Relaxed structures: Na3P

In Na3P, every Na atom was replaced by Li or K. Each began in the structure of Na3P, and the atoms and the lattice relaxed within its symmetry.

Na3P (P63/mmc), relaxed in BLYP (SIESTA):
{"group": "P6_3/mmc", "cell": {"a": 5.02, "c": 8.932}, "sites": [["Na", "2b", 0, 0, 0.25], ["Na", "4f", "1/3", "2/3", 0.5795], ["P", "2c", "1/3", "2/3", 0.25]]}

K3P (P63/mmc), relaxed in PBEsol (VASP):
{"group": "P6_3/mmc", "cell": {"a": 5.635, "c": 9.968}, "sites": [["K", "2b", 0, 0, 0.25], ["K", "4f", "1/3", "2/3", 0.5795], ["P", "2c", "1/3", "2/3", 0.25]]}

K3P (P63/mmc), relaxed in BLYP (SIESTA):
{"group": "P6_3/mmc", "cell": {"a": 5.838, "c": 10.256}, "sites": [["K", "2b", 0, 0, 0.25], ["K", "4f", "1/3", "2/3", 0.5774], ["P", "2c", "1/3", "2/3", 0.25]]}
